Relaxed structures: MgZn4O5

In MgZn4O5, every Mg atom was replaced by Cu or Cd. Each began in the structure of MgZn4O5, and the atoms and the lattice relaxed within its symmetry.

MgZn4O5 (I-4m2), relaxed in AM05 (SIESTA):
{"group": "I-4m2", "cell": {"a": 3.24, "c": 22.726}, "sites": [["Mg", "2a", 0, 0, 0], ["O", "2c", 0, 0.5, 0.25], ["O", "4f", 0, 0.5, 0.0501], ["O", "4f", 0, 0.5, 0.6503], ["Zn", "4e", 0, 0, 0.2001], ["Zn", "4e", 0, 0, 0.3996]]}

CuZn4O5 (I-4m2), spin-polarized, relaxed in PBEsol (VASP):
{"group": "I-4m2", "cell": {"a": 3.208, "c": 22.78}, "sites": [["Cu", "2a", 0, 0, 0], ["O", "2c", 0, 0.5, 0.25], ["O", "4f", 0, 0.5, 0.0493], ["O", "4f", 0, 0.5, 0.6493], ["Zn", "4e", 0, 0, 0.1996], ["Zn", "4e", 0, 0, 0.4014]]}

CuZn4O5 (I-4m2), spin-polarized, relaxed in AM05 (SIESTA) (doubtful):
{"group": "I-4m2", "cell": {"a": 3.201, "c": 22.938}, "sites": [["Cu", "2a", 0, 0, 0], ["O", "2c", 0, 0.5, 0.25], ["O", "4f", 0, 0.5, 0.0494], ["O", "4f", 0, 0.5, 0.6494], ["Zn", "4e", 0, 0, 0.1996], ["Zn", "4e", 0, 0, 0.4011]]}

CdZn4O5 (I-4m2), relaxed in AM05 (SIESTA):
{"group": "I-4m2", "cell": {"a": 3.295, "c": 23.301}, "sites": [["Cd", "2a", 0, 0, 0], ["O", "2c", 0, 0.5, 0.25], ["O", "4f", 0, 0.5, 0.0617], ["O", "4f", 0, 0.5, 0.656], ["Zn", "4e", 0, 0, 0.203], ["Zn", "4e", 0, 0, 0.3912]]}

CdZn4O5 (I-4m2), held on the lattice of MgZn4O5, relaxed in r2SCAN (VASP):
{"group": "I-4m2", "cell": {"a": 3.228, "c": 22.742}, "sites": [["Cd", "2a", 0, 0, 0], ["O", "2c", 0, 0.5, 0.25], ["O", "4f", 0, 0.5, 0.0622], ["O", "4f", 0, 0.5, 0.656], ["Zn", "4e", 0, 0, 0.2029], ["Zn", "4e", 0, 0, 0.391]]}

CdZn4O5 (I-4m2), held on the lattice of MgZn4O5, relaxed in PBEsol (VASP):
{"group": "I-4m2", "cell": {"a": 3.235, "c": 22.638}, "sites": [["Cd", "2a", 0, 0, 0], ["O", "2c", 0, 0.5, 0.25], ["O", "4f", 0, 0.5, 0.0621], ["O", "4f", 0, 0.5, 0.6559], ["Zn", "4e", 0, 0, 0.2029], ["Zn", "4e", 0, 0, 0.3912]]}

CdZn4O5 (I-4m2), held on the lattice of MgZn4O5, relaxed in AM05 (SIESTA):
{"group": "I-4m2", "cell": {"a": 3.239, "c": 22.728}, "sites": [["Cd", "2a", 0, 0, 0], ["O", "2c", 0, 0.5, 0.25], ["O", "4f", 0, 0.5, 0.0621], ["O", "4f", 0, 0.5, 0.6562], ["Zn", "4e", 0, 0, 0.2031], ["Zn", "4e", 0, 0, 0.3908]]}
